Relaxed structures: LiCoO2

The amount of F in LiCoO2 was varied, by putting it in place of one O atom (next to 2 Co and 4 Li) in cells of 32, 16 and 8 atoms. In each cell the atoms and the lattice relaxed.

F substituting for O (next to 2 Co and 4 Li) in LiCoO2 (P4/mmm), 12.5% F, spin-polarized, relaxed in PBE (Quantum ESPRESSO):
{"group": "I4mm", "cell": {"a": 5.858, "c": 7.831}, "sites": [["Co", "2a", 0, 0, 0.5206], ["Co", "2a", 0, 0, 0.9816], ["Co", "4b", 0, 0.5, 0.0024], ["F", "2a", 0, 0, 0.2548], ["Li", "8c", 0.2486, 0.2486, 0.2522], ["O", "2a", 0, 0, 0.7507], ["O", "4b", 0, 0.5, 0.2524], ["O", "8c", 0.2484, 0.2484, 0.0024]]}

F substituting for O (next to 2 Co and 4 Li) in LiCoO2 (P4/mmm), 25% F, spin-polarized, relaxed in PBE (Quantum ESPRESSO) (doubtful):
8
Lattice="-2.8636 2.8636 0 -2.8636 -2.8636 0 2.8636 0 4.3774" pbc="T T T"
Co -1.409 1.418 1.869
O -2.841 -0.014 2.174
O 0.023 -0.014 2.174
Co -1.409 -1.446 2.482
O -1.409 -1.446 4.363
Li -2.841 -0.014 4.364
Li 0.023 -0.014 4.364
F -1.409 1.418 4.361
